Relaxed structures: W4Ru3Ir

In W4Ru3Ir, every Ru atom was replaced by Rh or Pt. Each began in the structure of W4Ru3Ir, and the atoms and the lattice relaxed within its symmetry.

W4Ru3Ir (Fmm2), relaxed in SG4 (VASP):
{"group": "Fmm2", "cell": {"a": 5.575, "b": 8.844, "c": 9.487}, "sites": [["Ir", "4a", 0, 0, 0.5363], ["Ru", "4a", 0, 0, 0.0315], ["Ru", "8c", 0, 0.2499, 0.7168], ["W", "8b", 0.25, 0.25, 0.465], ["W", "8d", 0.2495, 0, 0.2843]]}

W4IrRh3 (Fmm2), relaxed in PBEsol (Quantum ESPRESSO):
{"group": "Fmm2", "cell": {"a": 5.478, "b": 8.842, "c": 9.586}, "sites": [["Ir", "4a", 0, 0, 0.5369], ["Rh", "4a", 0, 0, 0.0387], ["Rh", "8c", 0, 0.2499, 0.7127], ["W", "8b", 0.25, 0.25, 0.4613], ["W", "8d", 0.2489, 0, 0.2882]]}

W4IrRh3 (Fmm2), relaxed in SG4 (VASP):
{"group": "Fmm2", "cell": {"a": 5.482, "b": 8.851, "c": 9.589}, "sites": [["Ir", "4a", 0, 0, 0.537], ["Rh", "4a", 0, 0, 0.0387], ["Rh", "8c", 0, 0.2499, 0.7126], ["W", "8b", 0.25, 0.25, 0.4614], ["W", "8d", 0.2489, 0, 0.2881]]}

W4IrPt3 (Fmm2), relaxed in PBEsol (Quantum ESPRESSO):
{"group": "Fmm2", "cell": {"a": 5.469, "b": 8.914, "c": 9.8}, "sites": [["Ir", "4a", 0, 0, 0.5405], ["Pt", "4a", 0, 0, 0.0426], ["Pt", "8c", 0, 0.2495, 0.7083], ["W", "8b", 0.25, 0.25, 0.4584], ["W", "8d", 0.2498, 0, 0.2917]]}

W4IrPt3 (Fmm2), relaxed in SG4 (VASP):
{"group": "Fmm2", "cell": {"a": 5.472, "b": 8.92, "c": 9.803}, "sites": [["Ir", "4a", 0, 0, 0.5406], ["Pt", "4a", 0, 0, 0.0426], ["Pt", "8c", 0, 0.2496, 0.7082], ["W", "8b", 0.25, 0.25, 0.4585], ["W", "8d", 0.2498, 0, 0.2916]]}
